Relaxed structures: Zr3Pd2Si4

In Zr3Pd2Si4, every Pd atom was replaced by Ru, Ir or Pt. Each began in the structure of Zr3Pd2Si4, and the atoms and the lattice relaxed within its symmetry.

Zr3Pd2Si4 (C2/m), relaxed in PBEsol (VASP):
{"group": "C2/m", "cell": {"a": 10.051, "b": 3.979, "c": 7.86, "beta": 110.74}, "sites": [["Pd", "4i", 0.1688, 0.5, 0.3293], ["Si", "4i", 0.084, 0, 0.4195], ["Si", "4i", 0.2213, 0.5, 0.0627], ["Zr", "2a", 0, 0, 0], ["Zr", "4i", 0.127, 0.5, 0.6963]]}

Zr3Pd2Si4 (C2/m), relaxed in r2SCAN-L (VASP):
{"group": "C2/m", "cell": {"a": 10.281, "b": 3.959, "c": 7.9, "beta": 110.45}, "sites": [["Pd", "4i", 0.1738, 0.5, 0.3349], ["Si", "4i", 0.0805, 0, 0.4192], ["Si", "4i", 0.2199, 0.5, 0.0627], ["Zr", "2a", 0, 0, 0], ["Zr", "4i", 0.1231, 0.5, 0.698]]}

Zr3Ru2Si4 (C2/m), relaxed in PBEsol (VASP):
{"group": "C2/m", "cell": {"a": 10.105, "b": 4.002, "c": 7.683, "beta": 110.7}, "sites": [["Ru", "4i", 0.1841, 0.5, 0.3564], ["Si", "4i", 0.0841, 0, 0.4037], ["Si", "4i", 0.218, 0.5, 0.0705], ["Zr", "2a", 0, 0, 0], ["Zr", "4i", 0.124, 0.5, 0.6958]]}

Zr3Ru2Si4 (C2/m), relaxed in r2SCAN-L (VASP):
{"group": "C2/m", "cell": {"a": 10.206, "b": 4.018, "c": 7.726, "beta": 110.46}, "sites": [["Ru", "4i", 0.1844, 0.5, 0.3559], ["Si", "4i", 0.0847, 0, 0.4052], ["Si", "4i", 0.2179, 0.5, 0.0695], ["Zr", "2a", 0, 0, 0], ["Zr", "4i", 0.1235, 0.5, 0.6965]]}

Zr3Ir2Si4 (C2/m), relaxed in PBEsol (VASP):
{"group": "C2/m", "cell": {"a": 10.26, "b": 3.96, "c": 7.662, "beta": 110.28}, "sites": [["Ir", "4i", 0.1857, 0.5, 0.3579], ["Si", "4i", 0.0784, 0, 0.405], ["Si", "4i", 0.2183, 0.5, 0.0695], ["Zr", "2a", 0, 0, 0], ["Zr", "4i", 0.1203, 0.5, 0.6996]]}

Zr3Ir2Si4 (C2/m), relaxed in r2SCAN-L (VASP):
{"group": "C2/m", "cell": {"a": 10.358, "b": 3.974, "c": 7.701, "beta": 110.0}, "sites": [["Ir", "4i", 0.1858, 0.5, 0.3567], ["Si", "4i", 0.0787, 0, 0.4065], ["Si", "4i", 0.2178, 0.5, 0.0682], ["Zr", "2a", 0, 0, 0], ["Zr", "4i", 0.1196, 0.5, 0.6999]]}

Zr3Pt2Si4 (C2/m), relaxed in PBEsol (VASP):
{"group": "C2/m", "cell": {"a": 9.873, "b": 4.04, "c": 7.92, "beta": 110.35}, "sites": [["Pt", "4i", 0.1562, 0.5, 0.3128], ["Si", "4i", 0.0962, 0, 0.4311], ["Si", "4i", 0.2274, 0.5, 0.0614], ["Zr", "2a", 0, 0, 0], ["Zr", "4i", 0.131, 0.5, 0.6965]]}

Zr3Pt2Si4 (C2/m), relaxed in r2SCAN-L (VASP):
{"group": "C2/m", "cell": {"a": 9.985, "b": 4.041, "c": 7.98, "beta": 109.89}, "sites": [["Pt", "4i", 0.1565, 0.5, 0.3129], ["Si", "4i", 0.0943, 0, 0.4329], ["Si", "4i", 0.2272, 0.5, 0.0611], ["Zr", "2a", 0, 0, 0], ["Zr", "4i", 0.1301, 0.5, 0.6982]]}
